Crystal record: HoCo6Ge6 (P6/mmm)

The starting structure is Materials Project mp-1104175.

Method
VASP relaxed the atoms and the lattice in PBE, with PBE PAW potentials (Co, Ge_d, Ho_3), a 520 eV cutoff, Gaussian smearing of 0.1 eV and 6×6×4 k-points along the computed cell's own vectors. The spins are collinear and spin–orbit coupling is left out, so no moment has an orbital part. An atom's moment is the part within a sphere round it, so the atoms' moments needn't add up to the cell's.

Computing times, on virtual CPUs of a shared server
Method | k-points | Work | Runs | Total CPU time
PBE (VASP) | 6×6×4 | 1 cell of 13 atoms, relaxed | 5 | 6 h
A total includes any relaxation, mostly from another method's geometry, and further runs for band edges, spin states, other properties or references, whose cells and meshes can differ.

The 4f electrons of Ho are frozen in the core, as in Ho³⁺, so no computed moment includes theirs. By Hund's rules the free ion has 10 μB, from spin and orbit together, and a crystal's field can lower that. The PBE formation energy is against the pure elements, each relaxed by the same method, and has no fitted corrections. In a test on known compounds, such values lay typically 0.05 eV per atom from measured enthalpies, and over 0.18 in one case of ten. It doesn't show whether the crystal is stable against other compounds.

Structure
The crystal is hexagonal, P6/mmm (No. 191), with a = 5.093 Å, c = 7.838 Å. These and the sites are of the conventional cell, and the computed one has 13 atoms.

Element | Site | Position | Spin moment in PBE, without the 4f electrons of Ho (μB)
Co | 6i | 0, 1/2, 0.2511 | 0.00
Ge | 2c | 1/3, 2/3, 0 | 0.00
Ge | 2d | 1/3, 2/3, 1/2 | 0.00
Ge | 2e | 0, 0, 0.3445 | 0.00
Ho | 1a | 0, 0, 0 | 0.00

Results
Property | Method and value
Net spin moment of the 13-atom cell, without the 4f electrons of Ho | PBE gives 0.01 μB
Formation energy | PBE gives −0.343 eV/atom
Volume | PBE gives 13.55 Å³ per atom

In PBE the state given has no atom with a moment of 0.1 μB or more, and no gap or one of under 0.1 eV. Its spins started with sizes of 2.5 μB on Co. The crystal was first relaxed from a start with parallel spins, and two other patterns of signs were then tried at that geometry. Both ended with much the same moments as the first. An order that wasn't tried may lie lower. The relaxation kept the symmetry of the atoms and their starting spins. Any distortions of under 0.02 Å were then averaged out.